Relaxed structures: Sr4CaZn

Biaxial strain was applied to Sr4CaZn in the (001) plane. Positive strain is tensile. Indices refer to the conventional cell of the ordered crystal (P4/mmm). The atoms and the rest of the lattice relaxed, so that the only stress is the imposed one.

Sr4CaZn (P4/mmm), relaxed in optPBE-vdW (VASP):
{"group": "P4/mmm", "cell": {"a": 4.015, "c": 16.131}, "sites": [["Ca", "1a", 0, 0, 0], ["Sr", "2g", 0, 0, 0.3833], ["Sr", "2h", 0.5, 0.5, 0.1821], ["Zn", "1d", 0.5, 0.5, 0.5]]}

Sr4CaZn (P4/mmm), relaxed in r2SCAN+SOC (our DFT code):
{"group": "P4/mmm", "cell": {"a": 4.031, "c": 16.448}, "sites": [["Ca", "1a", 0, 0, 0], ["Sr", "2g", 0, 0, 0.3874], ["Sr", "2h", 0.5, 0.5, 0.1836], ["Zn", "1d", 0.5, 0.5, 0.5]]}

Sr4CaZn (P4/mmm), relaxed in AM05 (SIESTA):
{"group": "P4/mmm", "cell": {"a": 3.823, "c": 15.886}, "sites": [["Ca", "1a", 0, 0, 0], ["Sr", "2g", 0, 0, 0.3868], ["Sr", "2h", 0.5, 0.5, 0.1873], ["Zn", "1d", 0.5, 0.5, 0.5]]}

Sr4CaZn (P4/mmm), -1.2% biaxial strain in the (001) plane, relaxed in r2SCAN (our DFT code):
{"group": "P4/mmm", "cell": {"a": 3.982, "c": 16.611}, "sites": [["Ca", "1a", 0, 0, 0], ["Sr", "2g", 0, 0, 0.3878], ["Sr", "2h", 0.5, 0.5, 0.1839], ["Zn", "1d", 0.5, 0.5, 0.5]]}

Sr4CaZn (P4/mmm), -1.2% biaxial strain in the (001) plane, relaxed in PBEsol (our DFT code):
{"group": "P4/mmm", "cell": {"a": 3.909, "c": 16.126}, "sites": [["Ca", "1a", 0, 0, 0], ["Sr", "2g", 0, 0, 0.3857], ["Sr", "2h", 0.5, 0.5, 0.1836], ["Zn", "1d", 0.5, 0.5, 0.5]]}

Sr4CaZn (P4/mmm), -1.2% biaxial strain in the (001) plane, relaxed in optPBE-vdW (VASP):
{"group": "P4/mmm", "cell": {"a": 3.966, "c": 16.325}, "sites": [["Ca", "1a", 0, 0, 0], ["Sr", "2g", 0, 0, 0.3835], ["Sr", "2h", 0.5, 0.5, 0.1823], ["Zn", "1d", 0.5, 0.5, 0.5]]}

Sr4CaZn (P4/mmm), -1.2% biaxial strain in the (001) plane, relaxed in r2SCAN+SOC (our DFT code):
{"group": "P4/mmm", "cell": {"a": 3.982, "c": 16.609}, "sites": [["Ca", "1a", 0, 0, 0], ["Sr", "2g", 0, 0, 0.3878], ["Sr", "2h", 0.5, 0.5, 0.184], ["Zn", "1d", 0.5, 0.5, 0.5]]}

Sr4CaZn (P4/mmm), -1.2% biaxial strain in the (001) plane, relaxed in HSE06 (our DFT code):
{"group": "P4/mmm", "cell": {"a": 4.033, "c": 16.589}, "sites": [["Ca", "1a", 0, 0, 0], ["Sr", "2g", 0, 0, 0.3843], ["Sr", "2h", 0.5, 0.5, 0.1824], ["Zn", "1d", 0.5, 0.5, 0.5]]}

Sr4CaZn (P4/mmm), -1.2% biaxial strain in the (001) plane, relaxed in AM05 (SIESTA):
{"group": "P4/mmm", "cell": {"a": 3.78, "c": 16.136}, "sites": [["Ca", "1a", 0, 0, 0], ["Sr", "2g", 0, 0, 0.3863], ["Sr", "2h", 0.5, 0.5, 0.1868], ["Zn", "1d", 0.5, 0.5, 0.5]]}

Sr4CaZn (P4/mmm), -2.4% biaxial strain in the (001) plane, relaxed in r2SCAN (our DFT code):
{"group": "P4/mmm", "cell": {"a": 3.934, "c": 16.752}, "sites": [["Ca", "1a", 0, 0, 0], ["Sr", "2g", 0, 0, 0.388], ["Sr", "2h", 0.5, 0.5, 0.1843], ["Zn", "1d", 0.5, 0.5, 0.5]]}

Sr4CaZn (P4/mmm), -2.4% biaxial strain in the (001) plane, relaxed in PBEsol (our DFT code):
{"group": "P4/mmm", "cell": {"a": 3.861, "c": 16.296}, "sites": [["Ca", "1a", 0, 0, 0], ["Sr", "2g", 0, 0, 0.3858], ["Sr", "2h", 0.5, 0.5, 0.1838], ["Zn", "1d", 0.5, 0.5, 0.5]]}

Sr4CaZn (P4/mmm), -2.4% biaxial strain in the (001) plane, relaxed in optPBE-vdW (VASP):
{"group": "P4/mmm", "cell": {"a": 3.918, "c": 16.491}, "sites": [["Ca", "1a", 0, 0, 0], ["Sr", "2g", 0, 0, 0.3836], ["Sr", "2h", 0.5, 0.5, 0.1826], ["Zn", "1d", 0.5, 0.5, 0.5]]}

Sr4CaZn (P4/mmm), -2.4% biaxial strain in the (001) plane, relaxed in r2SCAN+SOC (our DFT code):
{"group": "P4/mmm", "cell": {"a": 3.934, "c": 16.754}, "sites": [["Ca", "1a", 0, 0, 0], ["Sr", "2g", 0, 0, 0.388], ["Sr", "2h", 0.5, 0.5, 0.1843], ["Zn", "1d", 0.5, 0.5, 0.5]]}

Sr4CaZn (P4/mmm), -2.4% biaxial strain in the (001) plane, relaxed in HSE06 (our DFT code):
{"group": "P4/mmm", "cell": {"a": 3.984, "c": 16.749}, "sites": [["Ca", "1a", 0, 0, 0], ["Sr", "2g", 0, 0, 0.3848], ["Sr", "2h", 0.5, 0.5, 0.1831], ["Zn", "1d", 0.5, 0.5, 0.5]]}

Sr4CaZn (P4/mmm), -2.4% biaxial strain in the (001) plane, relaxed in AM05 (SIESTA):
{"group": "P4/mmm", "cell": {"a": 3.734, "c": 16.373}, "sites": [["Ca", "1a", 0, 0, 0], ["Sr", "2g", 0, 0, 0.3856], ["Sr", "2h", 0.5, 0.5, 0.1863], ["Zn", "1d", 0.5, 0.5, 0.5]]}

Sr4CaZn (P4/mmm), -3.6% biaxial strain in the (001) plane, relaxed in r2SCAN (our DFT code):
{"group": "P4/mmm", "cell": {"a": 3.886, "c": 16.89}, "sites": [["Ca", "1a", 0, 0, 0], ["Sr", "2g", 0, 0, 0.388], ["Sr", "2h", 0.5, 0.5, 0.1846], ["Zn", "1d", 0.5, 0.5, 0.5]]}

Sr4CaZn (P4/mmm), -3.6% biaxial strain in the (001) plane, relaxed in PBEsol (our DFT code):
{"group": "P4/mmm", "cell": {"a": 3.814, "c": 16.456}, "sites": [["Ca", "1a", 0, 0, 0], ["Sr", "2g", 0, 0, 0.3857], ["Sr", "2h", 0.5, 0.5, 0.1839], ["Zn", "1d", 0.5, 0.5, 0.5]]}

Sr4CaZn (P4/mmm), -3.6% biaxial strain in the (001) plane, relaxed in optPBE-vdW (VASP):
{"group": "P4/mmm", "cell": {"a": 3.869, "c": 16.65}, "sites": [["Ca", "1a", 0, 0, 0], ["Sr", "2g", 0, 0, 0.3835], ["Sr", "2h", 0.5, 0.5, 0.1828], ["Zn", "1d", 0.5, 0.5, 0.5]]}

Sr4CaZn (P4/mmm), -3.6% biaxial strain in the (001) plane, relaxed in r2SCAN+SOC (our DFT code):
{"group": "P4/mmm", "cell": {"a": 3.886, "c": 16.894}, "sites": [["Ca", "1a", 0, 0, 0], ["Sr", "2g", 0, 0, 0.388], ["Sr", "2h", 0.5, 0.5, 0.1846], ["Zn", "1d", 0.5, 0.5, 0.5]]}

Sr4CaZn (P4/mmm), -3.6% biaxial strain in the (001) plane, relaxed in HSE06 (our DFT code):
{"group": "P4/mmm", "cell": {"a": 3.935, "c": 16.912}, "sites": [["Ca", "1a", 0, 0, 0], ["Sr", "2g", 0, 0, 0.3852], ["Sr", "2h", 0.5, 0.5, 0.1838], ["Zn", "1d", 0.5, 0.5, 0.5]]}

Sr4CaZn (P4/mmm), -3.6% biaxial strain in the (001) plane, relaxed in AM05 (SIESTA):
{"group": "P4/mmm", "cell": {"a": 3.688, "c": 16.581}, "sites": [["Ca", "1a", 0, 0, 0], ["Sr", "2g", 0, 0, 0.3847], ["Sr", "2h", 0.5, 0.5, 0.1858], ["Zn", "1d", 0.5, 0.5, 0.5]]}

Sr4CaZn (P4/mmm), -3.6% biaxial strain in the (001) plane, other dimensions held, relaxed in r2SCAN (our DFT code):
{"group": "P4/mmm", "cell": {"a": 3.886, "c": 16.445}, "sites": [["Ca", "1a", 0, 0, 0], ["Sr", "2g", 0, 0, 0.387], ["Sr", "2h", 0.5, 0.5, 0.1842], ["Zn", "1d", 0.5, 0.5, 0.5]]}

Sr4CaZn (P4/mmm), -3.6% biaxial strain in the (001) plane, other dimensions held, relaxed in PBEsol (our DFT code):
{"group": "P4/mmm", "cell": {"a": 3.814, "c": 15.935}, "sites": [["Ca", "1a", 0, 0, 0], ["Sr", "2g", 0, 0, 0.3845], ["Sr", "2h", 0.5, 0.5, 0.1836], ["Zn", "1d", 0.5, 0.5, 0.5]]}

Sr4CaZn (P4/mmm), -3.6% biaxial strain in the (001) plane, other dimensions held, relaxed in optPBE-vdW (VASP):
{"group": "P4/mmm", "cell": {"a": 3.869, "c": 16.138}, "sites": [["Ca", "1a", 0, 0, 0], ["Sr", "2g", 0, 0, 0.3824], ["Sr", "2h", 0.5, 0.5, 0.1823], ["Zn", "1d", 0.5, 0.5, 0.5]]}

Sr4CaZn (P4/mmm), -3.6% biaxial strain in the (001) plane, other dimensions held, relaxed in r2SCAN+SOC (our DFT code):
{"group": "P4/mmm", "cell": {"a": 3.886, "c": 16.447}, "sites": [["Ca", "1a", 0, 0, 0], ["Sr", "2g", 0, 0, 0.387], ["Sr", "2h", 0.5, 0.5, 0.1842], ["Zn", "1d", 0.5, 0.5, 0.5]]}

Sr4CaZn (P4/mmm), -3.6% biaxial strain in the (001) plane, other dimensions held, relaxed in HSE06 (our DFT code):
{"group": "P4/mmm", "cell": {"a": 3.935, "c": 16.418}, "sites": [["Ca", "1a", 0, 0, 0], ["Sr", "2g", 0, 0, 0.3836], ["Sr", "2h", 0.5, 0.5, 0.1827], ["Zn", "1d", 0.5, 0.5, 0.5]]}

Sr4CaZn (P4/mmm), -3.6% biaxial strain in the (001) plane, other dimensions held, relaxed in AM05 (SIESTA):
{"group": "P4/mmm", "cell": {"a": 3.688, "c": 15.868}, "sites": [["Ca", "1a", 0, 0, 0], ["Sr", "2g", 0, 0, 0.3841], ["Sr", "2h", 0.5, 0.5, 0.1859], ["Zn", "1d", 0.5, 0.5, 0.5]]}
